Relaxed structures from a DFT study of interstitial P in GeAsSe (Pnna)

They can include metastable forms and reference structures, such as a clean host or a free molecule. Learned potentials proposed many of the starting structures, and made any amorphous part.

A periodic cell (As16Ge16PSe16, net moment 1 μB), relaxed in DD-RSH-CAM:
49
Lattice="10.1717 0 0 0 10.1885 0 0 0 11.9088" pbc="T T T"
Se 1.664 2.766 0.731
P 2.909 1.031 1.403
Se 7.195 1.562 1.394
Se 0.497 8.468 1.398
As 9.627 4.378 1.55
Se 5.487 8.548 1.478
As 3.033 5.856 1.645
As 4.761 4.137 1.723
As 7.889 6.12 1.692
Ge 1.438 10.106 2.811
Ge 8.685 2.572 2.933
Ge 6.419 10.15 2.945
Ge 3.751 2.374 3.107
Ge 1.255 5.023 3.125
Ge 4.051 7.564 3.101
Ge 9.205 7.638 3.07
Ge 6.366 5.093 3.312
As 9.915 0.945 4.317
Se 2.068 3.294 4.521
As 2.967 9.216 4.544
As 8.192 9.367 4.458
As 4.793 0.763 4.633
Se 7.383 3.486 4.696
Se 0.411 6.588 4.69
Se 5.425 6.642 4.8
Se 4.758 3.446 7.229
Se 9.806 3.441 7.268
Se 8.005 6.63 7.27
Se 2.934 6.668 7.257
As 2.166 0.818 7.505
As 7.222 0.804 7.47
As 0.434 9.245 7.471
As 5.493 9.231 7.52
Ge 8.902 5.038 8.745
Ge 3.892 5.068 8.681
Ge 1.014 2.452 8.917
Ge 6.163 2.501 8.902
Ge 1.527 7.604 8.931
Ge 6.62 7.584 8.947
Ge 8.905 10.123 9.044
Ge 3.835 10.148 9.109
As 2.136 4.189 10.243
As 0.398 5.927 10.333
As 5.506 5.901 10.334
As 7.24 4.17 10.355
Se 9.78 1.496 10.564
Se 4.738 1.582 10.559
Se 8.079 8.519 10.559
Se 2.932 8.56 10.59

A periodic cell (As16Ge16PSe16, charge -1), relaxed in DD-RSH-CAM:
49
Lattice="10.1717 0 0 0 10.1885 0 0 0 11.9088" pbc="T T T"
Se 1.531 2.65 0.872
P 2.877 0.981 1.447
Se 7.177 1.538 1.393
Se 0.505 8.453 1.431
As 9.588 4.384 1.497
Se 5.413 8.579 1.502
As 4.725 4.094 1.734
As 3.026 5.835 1.655
As 7.85 6.138 1.658
Ge 8.72 2.554 2.882
Ge 1.464 10.056 2.885
Ge 6.391 10.153 2.97
Ge 3.706 2.339 3.129
Ge 1.226 4.959 3.081
Ge 4.033 7.538 3.142
Ge 9.181 7.612 3.062
Ge 6.37 5.063 3.278
As 9.91 0.934 4.324
Se 2.048 3.294 4.549
As 8.186 9.357 4.452
As 2.972 9.174 4.633
As 4.78 0.759 4.679
Se 7.421 3.474 4.658
Se 0.385 6.536 4.665
Se 5.463 6.611 4.791
Se 4.781 3.475 7.189
Se 2.971 6.768 7.168
Se 9.827 3.401 7.322
Se 8.038 6.636 7.266
As 7.236 0.839 7.475
As 2.177 0.861 7.522
As 5.527 9.248 7.51
As 0.431 9.304 7.45
Ge 3.836 5.109 8.602
Ge 8.918 5.038 8.747
Ge 6.144 2.531 8.89
Ge 1.532 7.623 8.855
Ge 6.646 7.601 8.934
Ge 1.089 2.5 8.996
Ge 3.851 10.148 9.088
Ge 8.926 10.181 9.056
As 7.222 4.202 10.341
As 2.234 4.261 10.29
As 0.447 5.943 10.277
As 5.485 5.922 10.268
Se 4.723 1.594 10.548
Se 2.927 8.553 10.546
Se 9.873 1.474 10.624
Se 8.083 8.558 10.55

A periodic cell (As16Ge16PSe16, charge -2, net moment 1 μB), relaxed in DD-RSH-CAM:
49
Lattice="10.1717 0 0 0 10.1885 0 0 0 11.9088" pbc="T T T"
Se 1.451 2.627 0.877
Se 7.15 1.52 1.4
As 9.536 4.435 1.358
P 2.819 0.982 1.485
Se 0.5 8.485 1.461
Se 5.361 8.602 1.502
As 3.041 5.831 1.64
As 7.818 6.192 1.594
As 4.715 4.064 1.707
Ge 8.797 2.528 2.838
Ge 1.174 4.943 2.971
Ge 1.421 10.066 2.969
Ge 6.381 10.147 2.986
Ge 3.69 2.34 3.143
Ge 4.017 7.532 3.147
Ge 9.151 7.611 3.051
Ge 6.382 5.053 3.216
As 9.853 0.864 4.451
Se 2.002 3.321 4.506
As 8.135 9.293 4.494
Se 7.434 3.483 4.599
Se 0.346 6.483 4.614
As 4.763 0.759 4.694
As 2.968 9.154 4.658
Se 5.473 6.585 4.753
Se 4.792 3.504 7.23
Se 2.962 6.792 7.21
Se 8.098 6.596 7.319
As 0.497 9.385 7.311
As 7.227 0.864 7.442
Se 9.874 3.45 7.362
As 2.24 0.914 7.489
As 5.544 9.241 7.511
Ge 3.823 5.139 8.642
Ge 8.978 0.002 8.938
Ge 6.153 2.529 8.906
Ge 8.978 5.033 8.861
Ge 1.44 7.644 8.888
Ge 6.683 7.603 8.937
Ge 1.142 2.504 9.004
Ge 3.855 10.134 9.085
As 5.5 5.95 10.289
As 2.271 4.235 10.352
As 7.212 4.201 10.373
As 0.476 5.886 10.45
Se 8.171 8.575 10.49
Se 9.867 1.462 10.567
Se 4.764 1.551 10.564
Se 2.948 8.551 10.551

A periodic cell (As16Ge16PSe16, charge -3), relaxed in DD-RSH-CAM:
49
Lattice="10.1717 0 0 0 10.1885 0 0 0 11.9088" pbc="T T T"
Se 1.445 2.612 0.867
As 9.513 4.461 1.157
Se 7.184 1.506 1.443
P 2.77 0.962 1.533
As 7.807 6.219 1.509
Se 0.488 8.528 1.482
Se 5.333 8.641 1.497
As 3.081 5.825 1.578
As 4.73 4.033 1.683
Ge 1.161 4.886 2.806
Ge 8.908 2.525 2.872
Ge 9.144 7.576 3.022
Ge 6.398 10.141 3.003
Ge 3.686 2.338 3.149
Ge 4.029 7.508 3.13
Ge 1.377 10.075 3.053
Ge 6.438 5.012 3.156
Se 1.967 3.337 4.452
Se 0.335 6.386 4.528
As 8.103 9.195 4.519
As 9.791 0.79 4.577
Se 7.404 3.462 4.607
As 4.757 0.755 4.696
Se 5.519 6.543 4.692
As 2.986 9.118 4.663
Se 3.047 6.89 7.176
As 0.549 9.465 7.208
Se 4.737 3.54 7.304
As 7.194 0.9 7.444
Se 9.907 3.56 7.434
Se 8.152 6.562 7.386
As 2.279 0.995 7.478
As 5.549 9.234 7.499
Ge 3.784 5.239 8.67
Ge 9.02 0.032 8.847
Ge 1.307 7.595 8.825
Ge 6.112 2.531 8.941
Ge 6.712 7.622 8.939
Ge 1.183 2.55 9.025
Ge 8.987 5.046 9.028
Ge 3.831 10.106 9.066
As 5.5 6.004 10.311
As 2.319 4.244 10.417
As 7.146 4.195 10.437
Se 8.23 8.627 10.445
Se 9.873 1.466 10.522
Se 2.863 8.552 10.501
Se 4.784 1.462 10.59
As 0.455 5.796 10.713

A periodic cell (As16Ge16PSe16, atomic moments summing to 0.6 μB), relaxed in r2SCAN+rVV10:
49
Lattice="10.1717 0 0 0 10.1885 0 0 0 11.9088" pbc="T T T"
Se 7.293 1.419 1.33
Se 0.404 8.536 1.29
Se 5.512 8.492 1.291
Se 2.169 1.581 1.392
As 2.999 5.835 1.528
As 8.098 5.827 1.513
As 4.744 4.107 1.56
As 9.846 4.09 1.695
Ge 1.282 10.111 2.823
Ge 6.368 10.064 2.845
Ge 4.076 7.544 2.927
Ge 9.157 7.547 2.926
Ge 8.667 2.381 3.011
Ge 3.644 2.475 3.037
Ge 6.402 5.018 3.139
Ge 1.393 5.041 3.24
As 4.709 0.765 4.439
As 8.034 9.148 4.425
As 2.966 9.197 4.383
As 9.77 0.744 4.452
Se 7.29 3.425 4.639
Se 0.371 6.631 4.643
Se 5.486 6.613 4.618
Se 2.292 3.477 4.737
Se 2.85 6.644 7.095
Se 4.806 3.492 7.223
Se 8.026 6.598 7.181
As 2.272 0.814 7.3
Se 9.729 3.34 7.372
As 0.426 9.289 7.362
As 5.64 9.402 7.426
As 7.363 1 7.595
Ge 3.801 5.12 8.609
Ge 1.226 2.421 8.833
Ge 8.864 5.046 8.785
Ge 1.479 7.605 8.787
Ge 6.652 7.67 8.801
Ge 6.125 2.609 9.008
Ge 3.882 10.169 8.983
Ge 9.05 10.165 9.101
As 2.182 4.216 10.233
As 5.312 6.191 10.203
As 0.438 5.93 10.269
As 7.035 4.443 10.378
Se 2.908 8.581 10.444
P 0.33 1.102 10.543
Se 8.096 8.514 10.501
Se 4.661 1.573 10.569
Se 9.203 2.832 11.163
